Relaxed structures: C2H5N7O4

Hydrostatic pressure was applied to C2H5N7O4. The atoms and the lattice relaxed at each pressure.

C2H5N7O4 (P21/c), relaxed in r2SCAN+D3(BJ) (doubtful: two programs disagree under rVV10):
{"group": "P2_1/c", "cell": {"a": 7.797, "b": 9.796, "c": 8.643, "beta": 91.49}, "sites": [["C", "4e", 0.3101, 0.7328, 0.5682], ["C", "4e", 0.327, 0.6249, 0.0876], ["H", "4e", 0.0067, 0.7208, 0.3359], ["H", "4e", 0.0894, 0.1311, 0.307], ["H", "4e", 0.1083, 0.1958, 0.8038], ["H", "4e", 0.2081, 0.2065, 0.1772], ["H", "4e", 0.461, 0.5859, 0.6967], ["N", "4e", 0.0986, 0.2162, 0.2389], ["N", "4e", 0.1998, 0.67, 0.4693], ["N", "4e", 0.2073, 0.5342, 0.4618], ["N", "4e", 0.2411, 0.52, 0.0078], ["N", "4e", 0.4293, 0.685, 0.6717], ["N", "4e", 0.4499, 0.5974, 0.1965], ["N", "4e", 0.4884, 0.2119, 0.2534], ["O", "4e", 0.1071, 0.0185, 0.8637], ["O", "4e", 0.1362, 0.5514, 0.9029], ["O", "4e", 0.2741, 0.099, 0.5432], ["O", "4e", 0.3059, 0.0354, 0.0441]]}

C2H5N7O4 (P21/c), relaxed in rVV10 (doubtful: two programs disagree under rVV10):
{"group": "P2_1/c", "cell": {"a": 7.836, "b": 9.817, "c": 8.707, "beta": 91.3}, "sites": [["C", "4e", 0.3109, 0.7319, 0.5689], ["C", "4e", 0.328, 0.6251, 0.0881], ["H", "4e", 0.0068, 0.7209, 0.3368], ["H", "4e", 0.0902, 0.1289, 0.305], ["H", "4e", 0.1089, 0.1964, 0.8038], ["H", "4e", 0.2089, 0.2064, 0.175], ["H", "4e", 0.4611, 0.5832, 0.6979], ["N", "4e", 0.099, 0.2155, 0.2376], ["N", "4e", 0.2004, 0.6693, 0.4698], ["N", "4e", 0.2079, 0.5322, 0.4612], ["N", "4e", 0.2432, 0.5196, 0.0078], ["N", "4e", 0.4296, 0.6832, 0.6726], ["N", "4e", 0.4506, 0.5974, 0.1974], ["N", "4e", 0.4878, 0.2129, 0.2519], ["O", "4e", 0.1059, 0.0204, 0.8624], ["O", "4e", 0.1366, 0.551, 0.9024], ["O", "4e", 0.2782, 0.101, 0.5421], ["O", "4e", 0.3079, 0.0391, 0.0427]]}

C2H5N7O4 (P21/c), relaxed in r2SCAN+rVV10:
{"group": "P2_1/c", "cell": {"a": 7.765, "b": 9.816, "c": 8.492, "beta": 90.64}, "sites": [["C", "4e", 0.3106, 0.7333, 0.5695], ["C", "4e", 0.3278, 0.6247, 0.0884], ["H", "4e", 0.0081, 0.7219, 0.335], ["H", "4e", 0.0847, 0.1319, 0.3112], ["H", "4e", 0.1059, 0.1951, 0.8072], ["H", "4e", 0.2074, 0.2058, 0.1793], ["H", "4e", 0.4625, 0.5867, 0.6981], ["N", "4e", 0.0961, 0.2167, 0.2416], ["N", "4e", 0.1993, 0.6707, 0.4707], ["N", "4e", 0.207, 0.5352, 0.4625], ["N", "4e", 0.241, 0.5203, 0.0086], ["N", "4e", 0.4308, 0.6858, 0.6728], ["N", "4e", 0.4516, 0.597, 0.1971], ["N", "4e", 0.4863, 0.2112, 0.2527], ["O", "4e", 0.1073, 0.0171, 0.8631], ["O", "4e", 0.136, 0.552, 0.9032], ["O", "4e", 0.2732, 0.0986, 0.5445], ["O", "4e", 0.3054, 0.0343, 0.0455]]}

C2H5N7O4 (P21/c), relaxed in HSE06+D3(BJ):
{"group": "P2_1/c", "cell": {"a": 7.888, "b": 9.717, "c": 9.026, "beta": 93.99}, "sites": [["C", "4e", 0.3093, 0.7316, 0.5656], ["C", "4e", 0.3267, 0.6257, 0.0852], ["H", "4e", 0.0052, 0.7196, 0.3383], ["H", "4e", 0.0976, 0.1308, 0.299], ["H", "4e", 0.1107, 0.1949, 0.7978], ["H", "4e", 0.2082, 0.2101, 0.1758], ["H", "4e", 0.4565, 0.5835, 0.6941], ["N", "4e", 0.102, 0.217, 0.2342], ["N", "4e", 0.2005, 0.6678, 0.4669], ["N", "4e", 0.2065, 0.5322, 0.4611], ["N", "4e", 0.2431, 0.5189, 0.0061], ["N", "4e", 0.4263, 0.6833, 0.669], ["N", "4e", 0.4482, 0.5993, 0.1942], ["N", "4e", 0.4924, 0.2143, 0.2563], ["O", "4e", 0.1064, 0.0211, 0.8659], ["O", "4e", 0.1392, 0.5488, 0.9034], ["O", "4e", 0.2782, 0.0993, 0.5408], ["O", "4e", 0.3034, 0.0372, 0.043]]}

C2H5N7O4 (P21/c), at 0.5 GPa, relaxed in r2SCAN+D3(BJ):
{"group": "P2_1/c", "cell": {"a": 7.739, "b": 9.792, "c": 8.498, "beta": 90.7}, "sites": [["C", "4e", 0.3105, 0.7326, 0.5694], ["C", "4e", 0.3277, 0.6251, 0.0885], ["H", "4e", 0.0095, 0.7213, 0.3339], ["H", "4e", 0.087, 0.1307, 0.3097], ["H", "4e", 0.1055, 0.1958, 0.8077], ["H", "4e", 0.2068, 0.2075, 0.1777], ["H", "4e", 0.4624, 0.5856, 0.6981], ["N", "4e", 0.0961, 0.2165, 0.2413], ["N", "4e", 0.199, 0.67, 0.4705], ["N", "4e", 0.2068, 0.5343, 0.4621], ["N", "4e", 0.2413, 0.5204, 0.0083], ["N", "4e", 0.4305, 0.6848, 0.673], ["N", "4e", 0.4517, 0.5975, 0.1976], ["N", "4e", 0.4861, 0.2121, 0.2524], ["O", "4e", 0.1067, 0.018, 0.8628], ["O", "4e", 0.1362, 0.552, 0.9026], ["O", "4e", 0.2742, 0.0986, 0.5439], ["O", "4e", 0.3056, 0.0354, 0.0448]]}

C2H5N7O4 (P21/c), at 0.5 GPa, relaxed in rVV10:
{"group": "P2_1/c", "cell": {"a": 7.785, "b": 9.812, "c": 8.574, "beta": 90.62}, "sites": [["C", "4e", 0.3111, 0.7312, 0.5702], ["C", "4e", 0.3285, 0.6258, 0.0894], ["H", "4e", 0.0094, 0.72, 0.335], ["H", "4e", 0.0909, 0.1281, 0.3068], ["H", "4e", 0.1068, 0.1968, 0.8064], ["H", "4e", 0.2076, 0.2076, 0.1733], ["H", "4e", 0.462, 0.5823, 0.6995], ["N", "4e", 0.0975, 0.2152, 0.239], ["N", "4e", 0.1997, 0.6689, 0.4709], ["N", "4e", 0.2076, 0.532, 0.461], ["N", "4e", 0.2436, 0.5204, 0.0087], ["N", "4e", 0.4301, 0.6824, 0.6743], ["N", "4e", 0.4519, 0.5983, 0.1991], ["N", "4e", 0.4864, 0.2139, 0.2502], ["O", "4e", 0.1056, 0.0203, 0.8611], ["O", "4e", 0.1368, 0.5518, 0.9024], ["O", "4e", 0.279, 0.1003, 0.543], ["O", "4e", 0.3081, 0.0396, 0.0426]]}

C2H5N7O4 (P21/c), at 0.5 GPa, relaxed in r2SCAN+rVV10:
{"group": "P2_1/c", "cell": {"a": 7.708, "b": 9.797, "c": 8.397, "beta": 90.06}, "sites": [["C", "4e", 0.311, 0.733, 0.5703], ["C", "4e", 0.3284, 0.6248, 0.0892], ["H", "4e", 0.0107, 0.7217, 0.3334], ["H", "4e", 0.0836, 0.1309, 0.3128], ["H", "4e", 0.1034, 0.1956, 0.81], ["H", "4e", 0.2063, 0.2066, 0.1791], ["H", "4e", 0.4636, 0.5862, 0.6993], ["N", "4e", 0.0941, 0.2164, 0.2432], ["N", "4e", 0.1991, 0.6706, 0.4713], ["N", "4e", 0.207, 0.5349, 0.4625], ["N", "4e", 0.2412, 0.5204, 0.0089], ["N", "4e", 0.4317, 0.6855, 0.6739], ["N", "4e", 0.4527, 0.597, 0.1981], ["N", "4e", 0.485, 0.2114, 0.2516], ["O", "4e", 0.1074, 0.0173, 0.862], ["O", "4e", 0.1362, 0.5524, 0.9026], ["O", "4e", 0.2732, 0.0987, 0.545], ["O", "4e", 0.3058, 0.0348, 0.0457]]}

C2H5N7O4 (P21/c), at 0.5 GPa, relaxed in HSE06+D3(BJ):
{"group": "P2_1/c", "cell": {"a": 7.863, "b": 9.715, "c": 8.762, "beta": 92.77}, "sites": [["C", "4e", 0.3102, 0.7316, 0.5671], ["C", "4e", 0.3274, 0.6258, 0.0866], ["H", "4e", 0.0066, 0.72, 0.3385], ["H", "4e", 0.0923, 0.1304, 0.3026], ["H", "4e", 0.1089, 0.1954, 0.8005], ["H", "4e", 0.2068, 0.2076, 0.1753], ["H", "4e", 0.4595, 0.5837, 0.6952], ["N", "4e", 0.0994, 0.2163, 0.2357], ["N", "4e", 0.2002, 0.6679, 0.4683], ["N", "4e", 0.2071, 0.5326, 0.4611], ["N", "4e", 0.2423, 0.5194, 0.0073], ["N", "4e", 0.4286, 0.6836, 0.6702], ["N", "4e", 0.4502, 0.5991, 0.1953], ["N", "4e", 0.4893, 0.2139, 0.2554], ["O", "4e", 0.1068, 0.0206, 0.8649], ["O", "4e", 0.1377, 0.5498, 0.9042], ["O", "4e", 0.2767, 0.0989, 0.5423], ["O", "4e", 0.3052, 0.0369, 0.0425]]}

C2H5N7O4 (P21/c), at 1 GPa, relaxed in r2SCAN+D3(BJ):
{"group": "P2_1/c", "cell": {"a": 7.706, "b": 9.776, "c": 8.38, "beta": 90.1}, "sites": [["C", "4e", 0.3111, 0.7328, 0.5705], ["C", "4e", 0.3285, 0.6246, 0.0893], ["H", "4e", 0.0108, 0.7216, 0.3339], ["H", "4e", 0.0833, 0.1306, 0.3124], ["H", "4e", 0.1036, 0.1957, 0.8097], ["H", "4e", 0.2059, 0.2062, 0.1785], ["H", "4e", 0.4641, 0.5857, 0.6994], ["N", "4e", 0.094, 0.2163, 0.2428], ["N", "4e", 0.1988, 0.6702, 0.4716], ["N", "4e", 0.207, 0.5344, 0.4623], ["N", "4e", 0.2412, 0.5202, 0.0088], ["N", "4e", 0.4321, 0.6851, 0.674], ["N", "4e", 0.4533, 0.597, 0.1982], ["N", "4e", 0.4841, 0.2115, 0.2516], ["O", "4e", 0.107, 0.0178, 0.8621], ["O", "4e", 0.1359, 0.5524, 0.9027], ["O", "4e", 0.2731, 0.0992, 0.5449], ["O", "4e", 0.3061, 0.0355, 0.0453]]}

C2H5N7O4 (P21/c), at 1 GPa, relaxed in rVV10:
{"group": "P2_1/c", "cell": {"a": 7.771, "b": 9.796, "c": 8.439, "beta": 90.02}, "sites": [["C", "4e", 0.3112, 0.7311, 0.5714], ["C", "4e", 0.3289, 0.6258, 0.0903], ["H", "4e", 0.011, 0.7201, 0.3349], ["H", "4e", 0.0877, 0.1278, 0.3091], ["H", "4e", 0.1051, 0.1967, 0.8079], ["H", "4e", 0.2063, 0.2065, 0.1731], ["H", "4e", 0.4635, 0.5819, 0.7002], ["N", "4e", 0.0955, 0.2149, 0.24], ["N", "4e", 0.1989, 0.6688, 0.4722], ["N", "4e", 0.2074, 0.5318, 0.4611], ["N", "4e", 0.2433, 0.5205, 0.0091], ["N", "4e", 0.4313, 0.6822, 0.6751], ["N", "4e", 0.4533, 0.598, 0.1995], ["N", "4e", 0.4846, 0.2138, 0.2497], ["O", "4e", 0.1054, 0.0203, 0.8605], ["O", "4e", 0.136, 0.5524, 0.9026], ["O", "4e", 0.2782, 0.1004, 0.5437], ["O", "4e", 0.3087, 0.04, 0.0422]]}

C2H5N7O4 (P21/c), at 1 GPa, relaxed in r2SCAN+rVV10:
{"group": "P2_1/c", "cell": {"a": 7.673, "b": 9.782, "c": 8.291, "beta": 90.46}, "sites": [["C", "4e", 0.3115, 0.233, 0.9289], ["C", "4e", 0.3291, 0.1246, 0.4104], ["H", "4e", 0.0119, 0.2222, 0.1668], ["H", "4e", 0.0802, 0.6309, 0.1849], ["H", "4e", 0.102, 0.6953, 0.6882], ["H", "4e", 0.2059, 0.7056, 0.32], ["H", "4e", 0.4652, 0.086, 0.7996], ["N", "4e", 0.0924, 0.7164, 0.2554], ["N", "4e", 0.1986, 0.1706, 0.0278], ["N", "4e", 0.2071, 0.0349, 0.0373], ["N", "4e", 0.241, 0.0205, 0.4909], ["N", "4e", 0.433, 0.1855, 0.8253], ["N", "4e", 0.4541, 0.0967, 0.3014], ["N", "4e", 0.483, 0.7111, 0.2489], ["O", "4e", 0.1073, 0.5173, 0.6385], ["O", "4e", 0.1358, 0.053, 0.5977], ["O", "4e", 0.2723, 0.5989, 0.9546], ["O", "4e", 0.3063, 0.535, 0.4541]]}

C2H5N7O4 (P21/c), at 1.5 GPa, relaxed in r2SCAN+D3(BJ):
{"group": "P2_1/c", "cell": {"a": 7.668, "b": 9.757, "c": 8.292, "beta": 90.39}, "sites": [["C", "4e", 0.3113, 0.2328, 0.9288], ["C", "4e", 0.3288, 0.1246, 0.4103], ["H", "4e", 0.0118, 0.2218, 0.1668], ["H", "4e", 0.0811, 0.63, 0.1859], ["H", "4e", 0.1023, 0.6959, 0.6882], ["H", "4e", 0.2059, 0.7057, 0.3208], ["H", "4e", 0.4649, 0.0853, 0.7996], ["N", "4e", 0.0928, 0.716, 0.2558], ["N", "4e", 0.1984, 0.1702, 0.0277], ["N", "4e", 0.2071, 0.0343, 0.0376], ["N", "4e", 0.2407, 0.0202, 0.4909], ["N", "4e", 0.4327, 0.185, 0.8252], ["N", "4e", 0.4541, 0.0966, 0.3013], ["N", "4e", 0.4831, 0.7114, 0.2493], ["O", "4e", 0.1072, 0.5179, 0.6387], ["O", "4e", 0.1355, 0.0528, 0.5977], ["O", "4e", 0.2725, 0.5994, 0.9549], ["O", "4e", 0.3064, 0.5359, 0.4547]]}

C2H5N7O4 (P21/c), at 1.5 GPa, relaxed in rVV10:
{"group": "P2_1/c", "cell": {"a": 7.725, "b": 9.785, "c": 8.355, "beta": 90.48}, "sites": [["C", "4e", 0.3114, 0.2312, 0.9279], ["C", "4e", 0.3292, 0.1256, 0.4094], ["H", "4e", 0.0119, 0.2208, 0.1654], ["H", "4e", 0.0846, 0.6279, 0.1889], ["H", "4e", 0.1037, 0.6966, 0.6901], ["H", "4e", 0.2062, 0.7059, 0.3258], ["H", "4e", 0.4646, 0.082, 0.7987], ["N", "4e", 0.094, 0.715, 0.2586], ["N", "4e", 0.1983, 0.1689, 0.0269], ["N", "4e", 0.2073, 0.0319, 0.0384], ["N", "4e", 0.2429, 0.0205, 0.4908], ["N", "4e", 0.4323, 0.1824, 0.8241], ["N", "4e", 0.4542, 0.0976, 0.3002], ["N", "4e", 0.4831, 0.7134, 0.2508], ["O", "4e", 0.1056, 0.5201, 0.6401], ["O", "4e", 0.1355, 0.053, 0.5978], ["O", "4e", 0.2771, 0.6006, 0.9562], ["O", "4e", 0.309, 0.5399, 0.4573]]}

C2H5N7O4 (P21/c), at 1.5 GPa, relaxed in r2SCAN+rVV10:
{"group": "P2_1/c", "cell": {"a": 7.648, "b": 9.765, "c": 8.199, "beta": 90.87}, "sites": [["C", "4e", 0.3118, 0.2329, 0.928], ["C", "4e", 0.3295, 0.1245, 0.4098], ["H", "4e", 0.0129, 0.2221, 0.167], ["H", "4e", 0.0783, 0.6304, 0.1833], ["H", "4e", 0.1006, 0.6955, 0.6865], ["H", "4e", 0.2054, 0.7051, 0.3199], ["H", "4e", 0.4663, 0.0856, 0.7986], ["N", "4e", 0.0911, 0.7161, 0.2544], ["N", "4e", 0.1981, 0.1705, 0.0269], ["N", "4e", 0.2069, 0.0347, 0.0371], ["N", "4e", 0.2409, 0.0205, 0.4906], ["N", "4e", 0.4339, 0.1853, 0.8243], ["N", "4e", 0.4552, 0.0964, 0.3009], ["N", "4e", 0.4817, 0.711, 0.2498], ["O", "4e", 0.1072, 0.5173, 0.6391], ["O", "4e", 0.1355, 0.0535, 0.5978], ["O", "4e", 0.2718, 0.5992, 0.9541], ["O", "4e", 0.3068, 0.5353, 0.4541]]}

C2H5N7O4 (P21/c), at 1.5 GPa, relaxed in HSE06+D3(BJ):
{"group": "P2_1/c", "cell": {"a": 7.741, "b": 9.69, "c": 8.515, "beta": 91.31}, "sites": [["C", "4e", 0.311, 0.7322, 0.5695], ["C", "4e", 0.3286, 0.6249, 0.0884], ["H", "4e", 0.0093, 0.7211, 0.3377], ["H", "4e", 0.0852, 0.1301, 0.3072], ["H", "4e", 0.1053, 0.1951, 0.8051], ["H", "4e", 0.2067, 0.2062, 0.1774], ["H", "4e", 0.4624, 0.584, 0.6983], ["N", "4e", 0.0957, 0.2162, 0.2389], ["N", "4e", 0.1995, 0.6687, 0.4704], ["N", "4e", 0.2073, 0.5333, 0.4617], ["N", "4e", 0.2422, 0.5192, 0.0081], ["N", "4e", 0.4311, 0.6842, 0.673], ["N", "4e", 0.4528, 0.5978, 0.1975], ["N", "4e", 0.4859, 0.2128, 0.2527], ["O", "4e", 0.1073, 0.0197, 0.8636], ["O", "4e", 0.1373, 0.5507, 0.9037], ["O", "4e", 0.2755, 0.0996, 0.5433], ["O", "4e", 0.3059, 0.0365, 0.0436]]}
